Relaxed structures from a DFT study of interstitial H in BeO (P63mc)

They can include metastable forms and reference structures, such as a clean host or a free molecule. Learned potentials proposed many of the starting structures, and made any amorphous part.

A periodic cell (Be52HO52, charge +1), relaxed in r2SCAN:
105
Lattice="6.7271 6.991 0 -2.6908 9.3213 0 4.0363 2.3303 8.741" pbc="T T T"
H 0.963 2.042 1.417
O 2.692 6.215 1.649
O 4.053 8.548 1.649
O 6.815 8.605 1.6
O 1.331 3.873 1.653
O 4.03 3.883 1.653
O 0.001 6.203 1.651
O 5.389 6.229 1.651
O -1.338 8.517 1.656
O 1.345 8.543 1.652
O -0.03 10.868 1.655
O 2.684 10.874 1.651
O 5.363 10.895 1.652
O 4.025 13.21 1.651
Be 2.711 3.124 2.209
Be 4.03 5.432 2.186
Be 1.351 5.455 2.189
Be 0.018 7.737 2.191
Be 5.291 7.716 2.223
Be 2.685 7.766 2.188
Be 1.366 10.088 2.19
Be 4.024 10.107 2.193
Be 2.688 12.428 2.187
Be 5.363 12.453 2.19
Be 4.03 14.745 2.193
Be -1.233 9.949 2.281
Be 6.667 10.249 2.26
O 2.688 3.106 3.84
O 1.345 5.436 3.832
O 4.04 5.44 3.833
O 0.001 7.761 3.837
O 2.693 7.77 3.833
O 5.391 7.773 3.82
O 8.077 7.751 3.85
O 1.34 10.096 3.831
O 4.032 10.101 3.837
O 6.718 10.107 3.844
O 2.687 12.428 3.836
O 5.377 12.429 3.837
O 4.037 14.756 3.838
Be 1.349 3.893 4.382
Be 4.04 3.887 4.371
Be 2.69 6.217 4.368
Be 5.386 6.207 4.374
Be 1.344 8.541 4.375
Be 6.727 8.546 4.382
Be 4.028 8.552 4.376
Be 0.01 10.875 4.386
Be 2.685 10.875 4.372
Be 5.362 10.885 4.392
Be 4.032 13.202 4.374
Be 6.725 13.201 4.377
Be 5.382 15.51 4.397
O 4.032 3.885 6.023
O 2.686 6.217 6.015
O 5.382 6.218 6.016
O 1.344 8.544 6.021
O 4.037 8.544 6.018
O 6.726 8.546 6.017
O 9.414 8.543 6.021
O 2.687 10.87 6.019
O 5.375 10.875 6.027
O 8.067 10.876 6.019
O 4.034 13.205 6.022
O 6.725 13.203 6.023
O 5.38 15.53 6.029
Be 2.676 3.102 6.533
Be 4.031 5.45 6.531
Be 2.695 12.42 6.532
Be 2.688 7.769 6.553
Be 5.38 7.772 6.551
Be 8.069 7.763 6.557
Be 1.343 10.094 6.554
Be 4.032 10.095 6.557
Be 6.721 10.099 6.557
Be 5.382 12.428 6.554
Be 8.069 12.431 6.553
Be 4.034 14.757 6.553
Be 6.729 14.755 6.559
O 4.032 5.439 8.191
O 6.719 5.432 8.21
O 2.688 7.769 8.206
O 5.382 7.769 8.204
O 8.071 7.764 8.207
O 4.032 10.096 8.209
O 6.724 10.099 8.208
O 9.404 10.092 8.193
O 2.684 12.425 8.195
O 5.379 12.427 8.208
O 8.07 12.428 8.208
O 6.723 14.757 8.209
O 8.069 17.09 8.207
Be 4.004 3.872 8.575
Be 5.381 6.231 8.713
Be 4.033 8.543 8.736
Be 6.728 8.546 8.736
Be 9.414 8.535 8.731
Be 2.688 10.863 8.73
Be 5.378 10.871 8.737
Be 8.062 10.878 8.73
Be 4.047 13.196 8.708
Be 6.725 13.207 8.737
Be 9.407 13.213 8.728
Be 5.381 15.534 8.737
Be 8.067 15.534 8.737

A periodic cell (Be52HO52, charge -1), relaxed in r2SCAN:
105
Lattice="6.7271 6.991 0 -2.6908 9.3213 0 4.0363 2.3303 8.741" pbc="T T T"
Be -0.002 1.357 0.045
Be -0.009 6.231 -0.001
Be 5.553 6.316 0.047
Be -1.518 8.644 0.046
H 6.729 6.992 0.503
O 0 10.875 1.645
O 4.033 13.209 1.649
O 1.349 3.891 1.657
O 4.03 3.878 1.655
O 0.004 6.208 1.657
O 2.685 6.213 1.657
O 5.337 6.191 1.74
O -1.301 8.522 1.738
O 1.354 8.543 1.657
O 4.039 8.546 1.65
O 6.726 8.597 1.74
O 2.688 10.877 1.652
O 5.377 10.883 1.656
Be 2.686 3.103 2.18
Be 1.346 5.44 2.179
Be 4.022 5.428 2.2
Be 0.014 7.759 2.197
Be 2.699 7.765 2.178
Be 5.386 7.767 2.212
Be -1.349 10.098 2.208
Be 1.341 10.095 2.179
Be 4.039 10.098 2.178
Be 6.725 10.117 2.199
Be 2.689 12.434 2.18
Be 5.38 12.435 2.176
Be 4.037 14.767 2.208
O 2.685 3.106 3.833
O 1.346 5.442 3.834
O 2.7 7.763 3.833
O 1.346 10.094 3.83
O 4.038 10.096 3.831
O 2.693 12.43 3.831
O 5.382 12.431 3.831
O 4.024 5.432 3.854
O 0.012 7.758 3.85
O 5.377 7.772 3.866
O 8.075 7.771 3.857
O 6.721 10.113 3.853
O 4.038 14.76 3.857
Be 1.336 3.892 4.366
Be 4.032 3.883 4.369
Be 2.691 6.211 4.38
Be 5.375 6.211 4.382
Be 1.352 8.533 4.364
Be 4.035 8.548 4.384
Be 6.728 8.552 4.382
Be 0 10.874 4.371
Be 2.692 10.874 4.362
Be 5.375 10.88 4.376
Be 4.042 13.211 4.366
Be 6.729 13.203 4.373
Be 5.39 15.538 4.378
O 4.036 3.882 6
O 2.691 6.205 6.026
O 5.383 6.213 6.032
O 1.352 8.52 5.994
O 4.034 8.547 6.03
O 6.727 8.55 6.032
O 9.419 8.546 6.002
O 2.691 10.875 5.995
O 5.368 10.882 6.022
O 8.05 10.887 5.996
O 4.057 13.22 5.995
O 6.726 13.204 6.019
O 5.391 15.543 6.027
Be 2.67 3.118 6.527
Be 1.347 10.075 6.525
Be 2.711 12.44 6.526
Be 4.039 5.417 6.585
Be 2.695 7.757 6.561
Be 5.382 7.768 6.57
Be 8.087 7.78 6.586
Be 4.018 10.107 6.585
Be 6.713 10.104 6.559
Be 5.381 12.432 6.559
Be 8.069 12.428 6.557
Be 4.045 14.768 6.562
Be 6.731 14.757 6.556
O 9.309 10.159 8.111
O 2.796 12.489 8.11
O 8.074 16.968 8.11
O 4.04 5.42 8.216
O 6.745 5.46 8.209
O 2.701 7.741 8.205
O 5.381 7.769 8.212
O 8.083 7.783 8.217
O 4.019 10.101 8.215
O 6.699 10.105 8.204
O 5.399 12.433 8.207
O 8.062 12.44 8.204
O 6.724 14.743 8.205
Be 5.369 6.2 8.738
Be 6.745 8.546 8.739
Be 5.347 10.871 8.738
Be 8.045 10.886 8.723
Be 4.057 13.224 8.719
Be 6.729 13.206 8.739
Be 9.437 13.178 8.74
Be 8.079 15.509 8.721
Be 5.397 15.569 8.737

A periodic cell (Be52HO52, atomic moments summing to 0.7 μB), relaxed in r2SCAN:
105
Lattice="6.7271 6.991 0 -2.6908 9.3213 0 4.0363 2.3303 8.741" pbc="T T T"
Be 1.346 3.884 0.001
Be -0.001 6.214 0.001
Be 2.69 6.215 0
Be 1.34 8.545 0.002
Be 2.69 10.876 0.002
Be 5.384 10.871 0.002
Be 1.347 13.21 0.001
H 6.727 6.992 0.644
O 1.346 3.89 1.653
O 4.031 3.881 1.653
O 0.003 6.212 1.653
O 2.687 6.215 1.652
O 5.354 6.201 1.685
O -1.319 8.53 1.684
O 1.353 8.543 1.654
O 4.038 8.547 1.65
O 6.727 8.577 1.684
O 0 10.874 1.65
O 2.691 10.876 1.653
O 5.38 10.883 1.653
O 4.034 13.208 1.65
Be 2.688 3.106 2.185
Be 1.346 5.439 2.187
Be 4.016 5.427 2.198
Be 0.02 7.757 2.197
Be 2.696 7.767 2.186
Be 5.373 7.775 2.205
Be -1.337 10.104 2.202
Be 1.347 10.097 2.184
Be 4.038 10.101 2.186
Be 6.726 10.123 2.198
Be 2.688 12.429 2.185
Be 5.381 12.433 2.186
Be 4.035 14.75 2.202
O 2.689 3.107 3.835
O 1.345 5.44 3.836
O 4.03 5.434 3.844
O 0.005 7.763 3.843
O 2.694 7.767 3.836
O 5.38 7.769 3.847
O 8.073 7.769 3.843
O 1.345 10.097 3.834
O 4.036 10.098 3.836
O 6.724 10.106 3.844
O 2.691 12.429 3.834
O 5.382 12.429 3.835
O 4.037 14.759 3.843
Be 1.343 3.888 4.37
Be 4.035 3.882 4.37
Be 2.689 6.215 4.375
Be 5.378 6.213 4.375
Be 1.348 8.542 4.369
Be 4.034 8.547 4.375
Be 6.727 8.55 4.375
Be 0.001 10.875 4.37
Be 2.691 10.875 4.366
Be 5.378 10.878 4.375
Be 4.039 13.206 4.369
Be 6.727 13.204 4.375
Be 5.385 15.535 4.374
O 4.037 3.885 6.016
O 2.691 6.214 6.024
O 5.381 6.215 6.024
O 1.347 8.537 6.013
O 4.036 8.546 6.024
O 6.727 8.548 6.024
O 9.417 8.546 6.014
O 2.692 10.875 6.013
O 5.378 10.877 6.024
O 8.066 10.881 6.013
O 4.044 13.211 6.012
O 6.727 13.205 6.023
O 5.384 15.538 6.023
Be 2.683 3.112 6.537
Be 1.346 10.091 6.535
Be 2.699 12.433 6.535
Be 4.037 5.436 6.558
Be 2.692 7.766 6.558
Be 5.382 7.769 6.559
Be 8.073 7.771 6.556
Be 4.033 10.099 6.558
Be 6.724 10.101 6.556
Be 5.382 12.43 6.557
Be 8.072 12.43 6.558
Be 4.038 14.762 6.556
Be 6.728 14.758 6.555
O 4.039 5.434 8.209
O 6.732 5.445 8.206
O 2.695 7.76 8.208
O 5.381 7.768 8.208
O 8.075 7.771 8.208
O 4.032 10.098 8.209
O 6.717 10.099 8.207
O 9.379 10.12 8.171
O 5.387 12.429 8.207
O 8.07 12.434 8.209
O 2.73 12.45 8.169
O 6.724 14.754 8.207
O 8.073 17.044 8.169
Be 4.036 3.875 8.734
Be 9.425 8.55 8.735
Be 2.683 10.879 8.734
Be 8.057 10.883 8.737
Be 4.049 13.215 8.737
Be 8.073 15.52 8.737

A periodic cell (Be52HO52, charge +1), relaxed in r2SCAN:
105
Lattice="6.7271 6.991 0 -2.6908 9.3213 0 4.0363 2.3303 8.741" pbc="T T T"
Be 1.378 3.904 0.048
Be -0.024 6.207 0.012
Be 2.674 6.212 0.011
Be 5.356 6.195 0.012
Be -1.361 8.525 0.011
Be 1.32 8.538 0.007
Be 4.013 8.539 0.014
Be -0.022 10.86 0.011
Be 2.66 10.867 0.011
Be 1.332 13.197 0.012
Be 4.011 13.203 0.011
Be -0.022 1.463 0.08
Be 5.289 10.909 0.088
O 1.324 3.875 1.672
O 4.011 3.88 1.681
O -0.022 6.204 1.661
O 2.672 6.204 1.681
O 5.351 6.202 1.682
O -1.362 8.539 1.659
O 1.323 8.537 1.655
O 4.015 8.541 1.659
O 6.706 8.523 1.687
O -0.024 10.863 1.66
O 2.672 10.862 1.661
O 5.35 10.872 1.695
O 4.017 13.194 1.66
Be 2.662 3.084 2.193
Be 1.311 5.427 2.192
Be 4.012 5.427 2.179
Be -0.018 7.76 2.193
Be 2.666 7.776 2.182
Be 5.352 7.767 2.197
Be -1.36 10.083 2.211
Be 1.324 10.089 2.192
Be 4.008 10.087 2.217
Be 6.702 10.087 2.221
Be 2.678 12.411 2.182
Be 5.36 12.428 2.211
Be 4.03 14.745 2.176
O 2.656 3.082 3.84
O 1.306 5.427 3.838
O -0.014 7.756 3.849
O 2.663 7.774 3.835
O 5.367 7.775 3.838
O 1.322 10.093 3.847
O 2.684 12.402 3.834
O 4.039 14.747 3.825
O 8.051 7.753 3.857
O 4.014 10.088 3.861
O 6.708 10.092 3.858
O 5.356 12.422 3.854
O 4.016 5.427 3.959
Be 4.017 3.754 4.315
Be 2.569 6.264 4.318
Be 5.474 6.266 4.312
Be 1.316 3.873 4.386
Be 4.014 8.544 4.382
Be 6.716 8.549 4.39
Be 1.316 8.551 4.384
Be -0.027 10.848 4.388
Be 2.673 10.849 4.391
Be 5.36 10.869 4.391
Be 4.023 13.195 4.381
Be 6.688 13.198 4.387
Be 5.381 15.524 4.386
Be 4.038 5.437 5.688
O 4.016 3.875 5.986
O 2.676 6.206 5.989
O 5.381 6.217 5.972
O 1.328 8.534 6.037
O 4.015 8.531 6.029
O 6.703 8.535 6.037
O 9.394 8.539 6.037
O 2.669 10.872 6.04
O 5.361 10.868 6.037
O 8.057 10.867 6.037
O 4.01 13.2 6.029
O 6.714 13.194 6.035
O 5.361 15.524 6.036
Be 2.665 3.096 6.568
Be 2.676 7.764 6.569
Be 5.356 7.764 6.567
Be 8.049 7.757 6.569
Be 1.323 10.091 6.568
Be 4.018 10.091 6.568
Be 6.703 10.088 6.571
Be 2.677 12.424 6.571
Be 5.361 12.42 6.567
Be 8.051 12.413 6.568
Be 4.019 14.743 6.566
Be 6.706 14.748 6.569
H 3.858 5.357 7.453
O 6.701 5.431 8.22
O 5.362 7.75 8.22
O 2.667 7.75 8.22
O 8.049 7.757 8.225
O 4.014 10.085 8.215
O 6.709 10.091 8.223
O 9.403 10.088 8.223
O 2.659 12.42 8.221
O 5.359 12.422 8.215
O 8.058 12.426 8.22
O 6.705 14.751 8.22
O 8.049 17.081 8.219
O 3.994 5.419 8.398

A periodic cell (Be52HO52, charge +1), relaxed in r2SCAN:
105
Lattice="6.7271 6.991 0 -2.6908 9.3213 0 4.0363 2.3303 8.741" pbc="T T T"
Be 1.343 3.874 0.019
Be -0.011 6.207 0.004
Be 0.005 10.847 0.017
Be 5.375 10.866 0.005
Be 1.356 13.182 0.003
O 4.028 3.855 1.641
O 2.668 6.209 1.634
O -1.336 8.535 1.638
O 1.343 8.534 1.647
O 6.739 8.548 1.635
O 4.021 8.551 1.627
O 2.684 10.868 1.649
O 4.036 13.182 1.637
O 1.345 3.879 1.657
O -0.011 6.206 1.653
O -0.003 10.855 1.658
O 5.379 10.863 1.654
O 5.372 6.206 1.76
Be 3.923 5.365 2.115
Be 5.377 7.884 2.112
Be 4.124 14.694 2.12
Be 2.678 3.078 2.191
Be 1.323 5.431 2.188
Be 0.011 7.758 2.186
Be 2.679 7.767 2.177
Be -1.339 10.088 2.185
Be 1.344 10.084 2.189
Be 4.022 10.104 2.183
Be 6.731 10.103 2.187
Be 2.688 12.407 2.185
Be 5.383 12.407 2.186
Be 5.348 6.219 3.498
O 2.688 3.095 3.838
O 1.342 5.43 3.834
O 4.015 5.418 3.776
O -0.011 7.76 3.838
O 2.689 7.755 3.826
O 5.376 7.776 3.774
O 8.064 7.753 3.835
O 1.342 10.086 3.838
O 4.033 10.086 3.833
O 6.724 10.087 3.834
O 2.686 12.42 3.835
O 5.371 12.424 3.835
O 4.018 14.758 3.806
Be 1.343 3.874 4.37
Be 4.034 3.868 4.365
Be 2.685 6.21 4.364
Be 1.343 8.536 4.369
Be 4.027 8.532 4.361
Be 6.731 8.537 4.365
Be -0.001 10.863 4.371
Be 2.686 10.859 4.371
Be 5.377 10.866 4.368
Be 4.026 13.186 4.372
Be 6.722 13.194 4.37
Be 5.383 15.534 4.374
H 5.599 6.086 5.254
O 4.033 3.879 6.018
O 2.7 6.199 6.014
O 1.348 8.533 6.022
O 4.048 8.528 6.013
O 6.721 8.527 6.018
O 9.414 8.529 6.026
O 2.686 10.867 6.022
O 5.377 10.862 6.016
O 8.075 10.862 6.022
O 4.038 13.202 6.024
O 6.726 13.195 6.018
O 5.374 15.519 6.03
O 5.408 6.188 6.191
Be 2.696 7.757 6.549
Be 4.031 10.09 6.55
Be 6.726 10.095 6.545
Be 8.067 12.418 6.548
Be 2.685 3.088 6.553
Be 3.982 5.393 6.592
Be 5.382 7.82 6.596
Be 8.072 7.755 6.559
Be 1.344 10.085 6.554
Be 2.691 12.415 6.555
Be 5.389 12.407 6.554
Be 6.739 14.743 6.552
Be 4.118 14.695 6.651
O 4.032 5.425 8.215
O 6.739 5.415 8.245
O 2.692 7.754 8.199
O 5.378 7.761 8.217
O 8.074 7.758 8.226
O 4.034 10.085 8.2
O 6.724 10.087 8.193
O 9.418 10.081 8.221
O 2.694 12.417 8.202
O 5.381 12.414 8.204
O 8.073 12.421 8.196
O 6.728 14.744 8.201
O 8.062 17.08 8.224
Be 4.048 3.875 8.732
Be 6.715 8.546 8.732
Be 9.415 8.535 8.719
Be 2.699 10.866 8.724
Be 5.379 10.863 8.735
Be 8.058 10.876 8.719
Be 6.725 13.19 8.737
Be 8.074 15.51 8.723

A periodic cell (Be112HO112, charge +1), relaxed in r2SCAN:
225
Lattice="-1.3454 11.6517 -4.3705 -9.4179 6.991 4.3705 9.4179 -2.3303 8.741" pbc="T T T"
O -1.347 8.542 -2.723
O -2.694 10.874 -2.723
O -0.003 10.871 -2.716
O -4.038 13.203 -2.721
Be -1.346 10.097 -2.186
Be -2.693 12.429 -2.185
O -0.002 3.109 -0.535
O -1.353 5.44 -0.537
O -2.704 7.771 -0.539
O -0.005 7.768 -0.537
O -4.04 10.085 -0.538
O -1.35 10.095 -0.535
O 1.343 10.097 -0.534
O -5.382 12.42 -0.534
O -2.695 12.425 -0.535
O -6.725 14.755 -0.533
Be -0.001 1.558 0.004
Be -1.347 3.885 -0.001
Be -2.692 6.213 0.005
Be -0.005 6.216 -0.004
Be -1.341 8.545 -0.001
Be 1.342 8.545 -0.005
Be -5.382 10.875 0.007
Be -2.688 10.879 0.001
Be -0.003 10.87 -0.001
Be 2.69 10.87 -0.002
Be -6.726 13.204 0.002
Be -4.038 13.203 0.002
Be -1.35 13.201 0
Be -8.067 15.531 0.005
Be -5.381 15.531 0.006
Be -9.417 17.864 0.008
Be -3.978 8.578 0.051
O -1.349 3.884 1.65
O 1.339 3.882 1.649
O -0.007 6.215 1.646
O -1.35 8.543 1.649
O 1.34 8.546 1.645
O 4.036 8.548 1.644
O -0.003 10.875 1.649
O 2.69 10.877 1.649
O -0.003 1.553 1.653
O -4.036 3.883 1.651
O -5.382 6.201 1.684
O -2.696 6.214 1.653
O 2.695 6.211 1.669
O -4.033 8.547 1.673
O -6.739 8.553 1.688
O -8.072 10.876 1.654
O -5.383 10.872 1.657
O -2.695 10.874 1.652
O -9.419 13.204 1.65
O -6.726 13.202 1.654
O -4.038 13.202 1.654
O -1.347 13.206 1.651
O -8.072 15.531 1.654
O -5.381 15.531 1.656
Be 1.341 0.772 2.185
Be -2.692 3.104 2.186
Be -0.008 3.104 2.183
Be 2.676 3.096 2.168
Be -4.029 5.427 2.206
Be -1.35 5.435 2.184
Be 1.328 5.432 2.166
Be 4.037 5.439 2.16
Be -5.383 7.766 2.216
Be -2.686 7.763 2.199
Be -0.004 7.769 2.18
Be 2.688 7.784 2.164
Be -6.731 10.111 2.209
Be -4.037 10.105 2.202
Be -1.347 10.098 2.184
Be 1.342 10.102 2.18
Be 4.036 10.104 2.179
Be -8.073 12.431 2.187
Be -5.382 12.43 2.19
Be -2.692 12.429 2.186
Be -0.003 12.427 2.182
Be -9.416 14.757 2.184
Be -6.727 14.756 2.187
Be -4.036 14.756 2.186
Be -8.073 17.085 2.187
O 1.34 0.77 3.836
O 4.036 0.775 3.837
O -2.693 3.103 3.837
O -0.004 3.104 3.836
O 2.678 3.091 3.82
O 5.395 3.091 3.819
O -6.73 5.434 3.847
O -4.035 5.434 3.847
O -1.351 5.435 3.836
O 1.326 5.434 3.819
O -8.077 7.766 3.847
O -5.382 7.765 3.848
O -2.69 7.765 3.842
O -0.001 7.768 3.834
O 2.684 7.786 3.817
O 5.391 7.79 3.814
O -4.038 10.099 3.848
O -1.345 10.097 3.834
O 1.343 10.104 3.832
O 4.036 10.102 3.832
O -8.075 12.43 3.841
O -5.382 12.428 3.847
O -2.69 12.43 3.84
O 0.001 12.43 3.832
O -6.728 14.756 3.841
O -4.034 14.757 3.84
O 4.039 5.438 3.937
O -6.727 10.102 3.852
Be 4.037 3.764 4.299
Be 2.589 6.273 4.299
Be 5.494 6.279 4.294
Be 2.681 1.531 4.367
Be 5.391 1.532 4.368
Be -1.351 3.881 4.37
Be 1.332 3.876 4.364
Be -5.382 6.208 4.381
Be -2.693 6.211 4.377
Be -0.022 6.216 4.367
Be -6.73 8.541 4.377
Be -4.034 8.541 4.375
Be -1.346 8.545 4.371
Be 1.333 8.562 4.367
Be 4.037 8.56 4.361
Be 6.741 8.564 4.367
Be -8.078 10.876 4.37
Be -5.381 10.876 4.376
Be -2.686 10.874 4.367
Be -0.002 10.877 4.368
Be 2.69 10.878 4.369
Be -6.729 13.205 4.368
Be -4.035 13.206 4.367
Be -1.342 13.208 4.365
Be 1.343 13.196 4.37
Be -5.382 15.538 4.363
Be 4.052 5.443 5.668
O 6.727 -0.775 6.02
O 2.691 1.559 6.019
O 5.381 1.559 6.02
O -1.345 3.882 6.021
O 1.35 3.886 6.016
O 4.038 3.882 5.972
O 6.723 3.886 6.014
O -5.381 6.21 6.027
O -2.688 6.211 6.025
O 0.006 6.211 6.019
O 2.692 6.214 5.974
O 5.397 6.223 5.959
O -6.729 8.54 6.023
O -4.035 8.54 6.022
O -1.342 8.542 6.022
O 1.351 8.54 6.019
O 4.036 8.539 6.014
O -5.382 10.881 6.044
O -2.686 10.872 6.016
O 0.003 10.873 6.019
O 2.692 10.873 6.02
O -4.039 13.203 6.037
O -1.339 13.207 6.015
O 1.347 13.205 6.02
O -2.685 15.538 6.015
Be 6.732 5.431 6.548
Be 5.379 7.774 6.549
Be -4.022 10.087 6.538
Be -2.672 12.423 6.534
Be -4.032 14.777 6.533
Be 4.036 0.777 6.553
Be 6.729 0.777 6.554
Be -0.003 3.105 6.553
Be 2.683 3.106 6.551
Be 5.39 3.108 6.553
Be 8.075 3.105 6.553
Be -4.035 5.433 6.557
Be -1.346 5.434 6.555
Be 1.341 5.43 6.552
Be -5.382 7.762 6.555
Be -2.687 7.762 6.555
Be 0.001 7.767 6.555
Be 2.697 7.774 6.554
Be -1.338 10.094 6.552
Be 1.348 10.098 6.554
Be 4.037 10.101 6.555
Be 0.005 12.425 6.553
Be 2.692 12.426 6.558
Be -1.343 14.76 6.552
H 3.912 5.386 7.44
O 8.074 -1.547 8.204
O 4.036 0.779 8.205
O 6.726 0.779 8.204
O 0.009 3.111 8.203
O 2.701 3.112 8.206
O 5.371 3.113 8.207
O -4.036 5.437 8.207
O -1.342 5.436 8.205
O 1.356 5.443 8.207
O -2.686 7.762 8.206
O 0.003 7.766 8.206
O 2.691 7.756 8.209
O -1.341 10.095 8.204
O 1.348 10.095 8.206
O -2.667 12.425 8.184
O 0.008 12.426 8.205
O -1.344 14.759 8.205
O 4.021 5.431 8.394
Be 6.728 -0.773 8.739
Be 5.385 1.545 8.742
Be -1.341 3.884 8.736
Be 1.346 3.884 8.748
Be -2.689 6.21 8.739
Be -0.009 6.216 8.742
Be -1.342 8.542 8.74
Be 1.34 8.552 8.744
Be -2.676 10.867 8.732
Be 0.005 10.873 8.74
Be -1.32 13.207 8.737
Be 4.036 3.802 8.817
Be 2.618 6.256 8.823
O 1.35 3.886 10.396
O 0.001 6.215 10.392
O -1.346 8.546 10.39
Be 2.684 3.098 10.947
Be -1.345 5.442 10.923
Be 1.334 5.435 10.948
Be -0.001 7.769 10.927

A periodic cell (Be112HO112, charge -1), relaxed in r2SCAN:
225
Lattice="-1.3454 11.6517 -4.3705 -9.4179 6.991 4.3705 9.4179 -2.3303 8.741" pbc="T T T"
H -1.346 11.652 -3.853
O -1.345 8.541 -2.721
O -4.039 13.207 -2.722
O -2.735 10.849 -2.633
O 0.042 10.848 -2.632
Be -1.346 10.099 -2.16
Be -2.69 12.428 -2.16
O -0.001 3.1 -0.526
O -1.346 5.437 -0.532
O -2.69 7.766 -0.533
O 0.001 7.765 -0.531
O -4.052 10.089 -0.513
O -1.347 10.09 -0.507
O 1.358 10.087 -0.512
O -5.383 12.429 -0.533
O -2.698 12.432 -0.508
O -6.73 14.757 -0.533
Be -0.001 1.35 0.046
Be -1.332 3.862 -0.003
Be -2.691 6.211 -0.002
Be 0 6.208 -0.003
Be -4.038 8.54 0.002
Be -1.344 8.539 0.004
Be 1.349 8.539 0.005
Be -5.386 10.875 0.003
Be -2.698 10.871 0.002
Be 0.005 10.869 0.003
Be 2.692 10.871 0.003
Be -6.73 13.206 -0.001
Be -4.041 13.209 0.003
Be -8.086 15.557 -0.003
Be -9.597 17.968 0.047
O -6.704 8.559 1.616
O -5.383 15.533 1.648
O -0.001 1.604 1.738
O -4.043 3.887 1.653
O -1.351 3.894 1.656
O 1.35 3.894 1.657
O -5.386 6.217 1.651
O -2.695 6.216 1.651
O 0 6.216 1.652
O 2.695 6.217 1.652
O -4.031 8.544 1.651
O -1.344 8.541 1.656
O 1.347 8.542 1.656
O 4.039 8.548 1.651
O -8.073 10.871 1.651
O -5.38 10.881 1.652
O -2.692 10.873 1.656
O 0 10.872 1.656
O 2.686 10.878 1.652
O -9.419 13.198 1.653
O -6.728 13.201 1.652
O -4.04 13.207 1.653
O -1.346 13.206 1.655
O -8.068 15.525 1.657
Be 1.342 0.775 2.21
Be -2.691 3.107 2.181
Be -0.001 3.125 2.198
Be 2.688 3.106 2.18
Be -4.045 5.44 2.188
Be -1.35 5.438 2.182
Be 1.349 5.439 2.183
Be 4.042 5.442 2.188
Be -5.38 7.769 2.183
Be -2.691 7.767 2.186
Be 0.003 7.766 2.186
Be 2.699 7.77 2.189
Be -6.725 10.1 2.184
Be -4.037 10.098 2.185
Be -1.346 10.098 2.184
Be 1.346 10.098 2.186
Be 4.033 10.102 2.184
Be -8.075 12.421 2.19
Be -5.383 12.429 2.187
Be -2.694 12.428 2.181
Be 0.001 12.427 2.181
Be -9.419 14.758 2.182
Be -6.729 14.754 2.184
Be -4.039 14.76 2.184
Be -8.059 17.078 2.199
O -7.965 7.83 3.738
O 4.035 0.773 3.836
O -2.694 3.11 3.837
O 2.69 3.108 3.837
O 5.378 3.1 3.835
O -6.736 5.44 3.844
O -4.039 5.438 3.837
O -1.347 5.442 3.836
O 1.349 5.443 3.836
O 4.038 5.438 3.836
O -5.357 7.773 3.832
O -2.684 7.769 3.836
O 0.002 7.768 3.836
O 2.693 7.769 3.836
O 5.389 7.772 3.843
O -6.709 10.119 3.833
O -4.032 10.101 3.836
O -1.346 10.098 3.835
O 1.339 10.098 3.836
O 4.009 10.105 3.833
O -8.072 12.428 3.838
O -5.377 12.435 3.838
O -2.695 12.426 3.828
O 0.002 12.425 3.828
O -6.724 14.755 3.838
O -4.038 14.759 3.83
O 1.35 0.779 3.862
O -0.001 3.124 3.858
Be -6.704 8.559 4.349
Be -0.001 1.56 4.372
Be 2.692 1.555 4.373
Be 5.378 1.551 4.367
Be -4.043 3.886 4.366
Be -1.349 3.889 4.371
Be 1.347 3.889 4.371
Be 4.037 3.887 4.366
Be -5.411 6.212 4.366
Be -2.697 6.215 4.367
Be 0.001 6.215 4.366
Be 2.698 6.219 4.367
Be 5.395 6.238 4.366
Be -4.031 8.544 4.368
Be -1.343 8.544 4.368
Be 1.351 8.545 4.368
Be 4.064 8.544 4.367
Be 6.904 8.647 4.417
Be -8.087 10.853 4.368
Be -5.379 10.883 4.37
Be -2.691 10.875 4.368
Be -0.001 10.874 4.369
Be 2.683 10.876 4.371
Be -6.728 13.202 4.372
Be -4.034 13.211 4.374
Be -1.346 13.197 4.356
Be -5.379 15.534 4.373
O 6.702 -0.763 5.986
O 2.692 1.555 6.023
O 5.376 1.558 6.017
O -1.349 3.886 6.021
O 1.348 3.885 6.02
O 4.035 3.881 6.017
O 6.726 3.878 6.022
O -5.375 6.213 6.025
O -2.691 6.215 6.017
O 0 6.215 6.015
O 2.691 6.214 6.019
O 5.377 6.205 6.025
O -6.727 8.545 6.019
O -4.036 8.544 6.02
O -1.346 8.543 6.017
O 1.342 8.544 6.018
O 4.027 8.545 6.026
O -5.378 10.878 6.023
O -2.692 10.867 6.017
O 0 10.867 6.018
O 2.685 10.876 6.023
O -4.032 13.206 6.021
O -1.346 13.176 5.985
O 1.34 13.205 6.022
O -2.692 15.535 5.995
Be -4.038 5.437 6.549
Be -1.347 5.439 6.55
Be 4.039 5.434 6.549
Be -5.387 7.765 6.55
Be 2.689 7.771 6.549
Be -1.346 14.733 6.522
Be 4.035 0.778 6.558
Be 6.722 0.779 6.553
Be -0.001 3.108 6.551
Be 2.692 3.107 6.554
Be 5.38 3.108 6.556
Be 8.073 3.1 6.559
Be 1.346 5.438 6.55
Be 6.728 5.439 6.551
Be -2.693 7.769 6.551
Be -0.001 7.769 6.551
Be 5.366 7.759 6.568
Be -4.038 10.096 6.554
Be -1.346 10.095 6.555
Be 1.345 10.096 6.556
Be 4.038 10.098 6.552
Be -2.69 12.423 6.553
Be -0.002 12.423 6.553
Be 2.684 12.432 6.56
Be -4.019 14.768 6.583
O 7.963 -1.49 8.109
O -1.346 14.633 8.109
O 4.028 0.781 8.208
O 6.707 0.798 8.203
O -0.001 3.105 8.194
O 2.69 3.107 8.2
O 5.375 3.113 8.207
O -4.038 5.434 8.199
O -1.348 5.44 8.193
O 1.347 5.44 8.193
O 4.037 5.434 8.199
O -2.693 7.77 8.197
O -0.001 7.768 8.198
O 2.688 7.771 8.198
O -1.346 10.088 8.206
O 1.347 10.09 8.207
O -2.699 12.4 8.203
O 0.007 12.399 8.203
Be 6.702 -0.761 8.72
Be 2.686 1.558 8.745
Be 5.376 1.561 8.742
Be -1.347 3.885 8.734
Be 1.345 3.884 8.734
Be 4.03 3.885 8.744
Be -2.699 6.217 8.727
Be 0 6.215 8.734
Be 2.697 6.219 8.726
Be -1.344 8.539 8.743
Be 1.344 8.539 8.744
Be -2.694 10.866 8.74
Be 0.003 10.866 8.742
Be -1.345 13.175 8.72
O 1.346 3.883 10.366
O -0.001 6.215 10.366
O -1.348 8.54 10.391
Be 1.366 5.45 10.892
Be -1.368 5.45 10.892
Be 2.673 3.115 10.954
Be -0.001 7.748 10.954
